Relaxed structures: Sr4ZnIn

One point defect at a time was put into Sr4ZnIn: Sr vacancy (4-fold site); Sr vacancy (13-fold site); B interstitial. The perfect cell has 24 atoms. Its lattice was held, and the atoms relaxed.

Sr4ZnIn (P4/mmm), relaxed in r2SCAN:
{"group": "P4/mmm", "cell": {"a": 4.011, "c": 14.568}, "sites": [["In", "1d", 0.5, 0.5, 0.5], ["Sr", "2g", 0, 0, 0.3637], ["Sr", "2h", 0.5, 0.5, 0.1279], ["Zn", "1a", 0, 0, 0]]}

Sr4ZnIn (P4/mmm), relaxed in PBEsol:
{"group": "P4/mmm", "cell": {"a": 3.951, "c": 14.183}, "sites": [["In", "1d", 0.5, 0.5, 0.5], ["Sr", "2g", 0, 0, 0.3619], ["Sr", "2h", 0.5, 0.5, 0.1292], ["Zn", "1a", 0, 0, 0]]}

A neutral Sr vacancy (13-fold site) in Sr4ZnIn (P4/mmm), 24-atom cell, relaxed in r2SCAN:
{"group": "I4mm", "cell": {"a": 8.021, "c": 29.136}, "sites": [["In", "2a", 0, 0, 0.4989], ["In", "2a", 0, 0, 0.9996], ["In", "4b", 0, 0.5, 0.0004], ["Sr", "2a", 0, 0, 0.2169], ["Sr", "2a", 0, 0, 0.6809], ["Sr", "2a", 0, 0, 0.8147], ["Sr", "4b", 0, 0.5, 0.1836], ["Sr", "4b", 0, 0.5, 0.3103], ["Sr", "8c", 0.2484, 0.2484, 0.0688], ["Sr", "8c", 0.2495, 0.2495, 0.9315], ["Zn", "8c", 0.2239, 0.2239, 0.7463]]}

A neutral Sr vacancy (13-fold site) in Sr4ZnIn (P4/mmm), 24-atom cell, relaxed in PBEsol:
{"group": "I4mm", "cell": {"a": 7.903, "c": 28.365}, "sites": [["In", "2a", 0, 0, 0.5002], ["In", "2a", 0, 0, 0.9985], ["In", "4b", 0, 0.5, 0.4999], ["Sr", "2a", 0, 0, 0.2161], ["Sr", "2a", 0, 0, 0.6798], ["Sr", "2a", 0, 0, 0.8159], ["Sr", "4b", 0, 0.5, 0.1832], ["Sr", "4b", 0, 0.5, 0.3112], ["Sr", "8c", 0.2476, 0.2476, 0.0698], ["Sr", "8c", 0.2495, 0.2495, 0.4302], ["Zn", "8c", 0.2234, 0.2234, 0.7467]]}

A neutral B interstitial in Sr4ZnIn (P4/mmm), 24-atom cell, relaxed in r2SCAN:
{"group": "I4mm", "cell": {"a": 8.021, "c": 29.136}, "sites": [["B", "2a", 0, 0, 0.9289], ["In", "8c", 0.2205, 0.2205, 0.7469], ["Sr", "2a", 0, 0, 0.1803], ["Sr", "2a", 0, 0, 0.308], ["Sr", "2a", 0, 0, 0.6674], ["Sr", "2a", 0, 0, 0.8285], ["Sr", "4b", 0, 0.5, 0.1777], ["Sr", "4b", 0, 0.5, 0.3136], ["Sr", "8c", 0.2483, 0.2483, 0.0597], ["Sr", "8c", 0.2489, 0.2489, 0.4301], ["Zn", "2a", 0, 0, 0.4994], ["Zn", "2a", 0, 0, 0.9982], ["Zn", "4b", 0, 0.5, 0.4952]]}

A neutral B interstitial in Sr4ZnIn (P4/mmm), 24-atom cell, relaxed in PBEsol:
{"group": "I4mm", "cell": {"a": 7.903, "c": 28.365}, "sites": [["B", "2a", 0, 0, 0.9282], ["In", "8c", 0.2279, 0.2279, 0.7464], ["Sr", "2a", 0, 0, 0.1789], ["Sr", "2a", 0, 0, 0.3092], ["Sr", "2a", 0, 0, 0.6684], ["Sr", "2a", 0, 0, 0.8269], ["Sr", "4b", 0, 0.5, 0.1765], ["Sr", "4b", 0, 0.5, 0.3144], ["Sr", "8c", 0.2488, 0.2488, 0.0604], ["Sr", "8c", 0.2494, 0.2494, 0.4298], ["Zn", "2a", 0, 0, 0.4983], ["Zn", "2a", 0, 0, 0.9998], ["Zn", "4b", 0, 0.5, 0.4961]]}
